Relaxed structures: NaAuBr3

Shear strain was applied to NaAuBr3 between [001] and [010]. The strain is the decrease of the right angle between them, in hundredths of a radian. Only the atoms relaxed in the strained cells.

NaAuBr3 (C2/m), +1.12% shear strain between [001] and [010], relaxed in PBE (GPAW):
{"group": "P-1", "cell": {"a": 7.164, "b": 7.192, "c": 7.48, "alpha": 70.48, "beta": 71.14, "gamma": 65.54}, "sites": [["Au", "1a", 0, 0, 0], ["Au", "1h", 0.5, 0.5, 0.5], ["Br", "2i", 0.1546, 0.6976, 0.8374], ["Br", "2i", 0.2835, 0.283, 0.5596], ["Br", "2i", 0.3048, 0.8423, 0.1661], ["Na", "2i", 0.2859, 0.2803, 0.1699]]}

NaAuBr3 (C2/m), +2.25% shear strain between [001] and [010], relaxed in PBE (GPAW):
{"group": "P-1", "cell": {"a": 7.149, "b": 7.207, "c": 7.48, "alpha": 70.15, "beta": 71.47, "gamma": 65.54}, "sites": [["Au", "1a", 0, 0, 0], ["Au", "1h", 0.5, 0.5, 0.5], ["Br", "2i", 0.1523, 0.6988, 0.8391], ["Br", "2i", 0.2841, 0.2824, 0.5593], ["Br", "2i", 0.3062, 0.8399, 0.1678], ["Na", "2i", 0.2896, 0.2768, 0.1697]]}

NaAuBr3 (C2/m), +3.38% shear strain between [001] and [010], relaxed in PBE (GPAW):
{"group": "P-1", "cell": {"a": 7.135, "b": 7.222, "c": 7.481, "alpha": 69.82, "beta": 71.8, "gamma": 65.54}, "sites": [["Au", "1a", 0, 0, 0], ["Au", "1h", 0.5, 0.5, 0.5], ["Br", "2i", 0.1489, 0.7005, 0.8405], ["Br", "2i", 0.2849, 0.2816, 0.5588], ["Br", "2i", 0.3082, 0.8368, 0.169], ["Na", "2i", 0.2936, 0.2728, 0.1696]]}
